Cubic GdFe4Sb12 from first principles

The starting structure is that of LaFe4Sb12 (Im-3), with La replaced by Gd.

VASP relaxed the atoms and the lattice in PBE+U, with PBE PAW potentials (Fe_pv, Sb, Gd), a 520 eV cutoff, Gaussian smearing of 0.1 eV, U = 6 eV on Gd f and 4×4×4 k-points along the computed cell's own vectors. The spins are collinear and spin–orbit coupling is left out, so no moment has an orbital part. An atom's moment is the part within a sphere round it, so the atoms' moments needn't add up to the cell's. In a test, a search of spin orders like the one below ended with antiparallel spins for three in four known antiferromagnets, and with parallel ones for seven in eight ferromagnets.

Computing times, on virtual CPUs of a shared server
Method | k-points | Work | Runs | Total CPU time
PBE+U (VASP) | 4×4×4 | 1 cell of 17 atoms, relaxed | 4 | 71 min
A total includes any relaxation, mostly from another method's geometry, and further runs for band edges, spin states, other properties or references, whose cells and meshes can differ.

The PBE+U formation energy is against the pure elements, each relaxed by the same method, and has no fitted corrections. In a test on known compounds, such values lay typically 0.05 eV per atom from measured enthalpies, and over 0.18 in one case of ten. It doesn't show whether the crystal is stable against other compounds.

Net spin moment of the 17-atom cell: PBE+U gives 6.02 μB
Formation energy: PBE+U gives −0.173 eV/atom
Volume: PBE+U gives 22.70 Å³ per atom

In PBE+U the state given has antiparallel spins that don't cancel, and no gap or one of under 0.1 eV. Its spins started with sizes of 3 μB on Fe and 7 μB on Gd. The crystal was first relaxed from a start with the spin of Gd opposed to those of the 3d metals, and two other patterns of signs were then tried at that geometry. The first state is the one given. The nearest other had parallel spins, with a net moment of 7.96 μB for this cell, and lay 12 meV per atom of Fe or Gd above it. An order that wasn't tried may lie lower. The relaxation kept the symmetry of the atoms and their starting spins. Any distortions of under 0.02 Å were then averaged out.

The crystal is cubic, Im-3 (No. 204), with a = 9.172 Å. These and the sites are of the conventional cell, and the computed one has 17 atoms.

Element | Site | Position | Spin moment in PBE+U (μB)
Fe | 8c | 1/4, 1/4, 1/4 | −0.40
Sb | 24g | 0, 1/3, 0.1620 | 0.01
Gd | 2a | 0, 0, 0 | 6.97